Relaxed structures: BiSbTe3

In a sheet of BiSbTe3, every Te atom was replaced by S or Se. Each began in the structure of BiSbTe3, and the atoms and the in-plane lattice relaxed within its symmetry.

A sheet of BiSbTe3, relaxed in PBE+D3(BJ) (SIESTA):
10
Lattice="4.3266 0 0 0 7.501 0 0 0 20.4586" pbc="T T F"
Te 3.245 3.087 6.445
Te 1.082 6.921 6.454
Sb 3.245 0.646 8.148
Bi 1.082 4.371 8.248
Te 1.082 1.823 10.206
Te 3.245 5.678 10.252
Bi 3.245 3.13 12.211
Sb 1.082 6.855 12.31
Te 3.245 0.58 14.005
Te 1.082 4.414 14.014

A sheet of BiSbS3, relaxed in PBE+D3(BJ) (SIESTA):
10
Lattice="3.9711 0 0 0 6.9134 0 0 0 19.6047" pbc="T T F"
S 2.978 2.777 6.478
S 0.993 6.437 6.49
Sb 2.978 0.601 7.915
Bi 0.993 4.023 7.999
S 0.993 1.754 9.788
S 2.978 5.159 9.817
Bi 2.978 2.89 11.606
Sb 0.993 6.312 11.69
S 2.978 0.477 13.115
S 0.993 4.137 13.126

A sheet of BiSbSe3, relaxed in PBE+D3(BJ) (SIESTA):
10
Lattice="4.1046 0 0 0 7.1201 0 0 0 19.9428" pbc="T T F"
Se 3.078 2.906 6.44
Se 1.026 6.591 6.443
Sb 3.078 0.615 7.987
Bi 1.026 4.149 8.09
Se 1.026 1.761 9.951
Se 3.078 5.359 9.992
Bi 3.078 2.972 11.853
Sb 1.026 6.505 11.955
Se 3.078 0.529 13.5
Se 1.026 4.214 13.503
